Relaxed structures: Mg2Cd4SeTe5

In Mg2Cd4SeTe5, every Mg atom was replaced by Be or Zn. Each began in the structure of Mg2Cd4SeTe5, and the atoms and the lattice relaxed within its symmetry.

Mg2Cd4SeTe5 (Pmm2), relaxed in PBEsol+D3(BJ) (GPAW):
{"group": "Pmm2", "cell": {"a": 4.477, "b": 4.478, "c": 18.834}, "sites": [["Cd", "1a", 0, 0, 0.3433], ["Cd", "1d", 0.5, 0.5, 0.1721], ["Cd", "1d", 0.5, 0.5, 0.491], ["Cd", "1d", 0.5, 0.5, 0.8313], ["Mg", "1a", 0, 0, 0.0017], ["Mg", "1a", 0, 0, 0.6608], ["Se", "1b", 0, 0.5, 0.4171], ["Te", "1b", 0, 0.5, 0.0857], ["Te", "1b", 0, 0.5, 0.7449], ["Te", "1c", 0.5, 0, 0.2578], ["Te", "1c", 0.5, 0, 0.5769], ["Te", "1c", 0.5, 0, 0.9176]]}

Zn2Cd4SeTe5 (Pmm2), relaxed in PBEsol+D3(BJ) (GPAW):
{"group": "Pmm2", "cell": {"a": 4.37, "b": 4.371, "c": 18.638}, "sites": [["Cd", "1a", 0, 0, 0.6568], ["Cd", "1d", 0.5, 0.5, 0.1687], ["Cd", "1d", 0.5, 0.5, 0.5015], ["Cd", "1d", 0.5, 0.5, 0.8356], ["Se", "1c", 0.5, 0, 0.5791], ["Te", "1b", 0, 0.5, 0.0788], ["Te", "1b", 0, 0.5, 0.4118], ["Te", "1b", 0, 0.5, 0.7462], ["Te", "1c", 0.5, 0, 0.2585], ["Te", "1c", 0.5, 0, 0.9255], ["Zn", "1a", 0, 0, 0.0022], ["Zn", "1a", 0, 0, 0.3353]]}
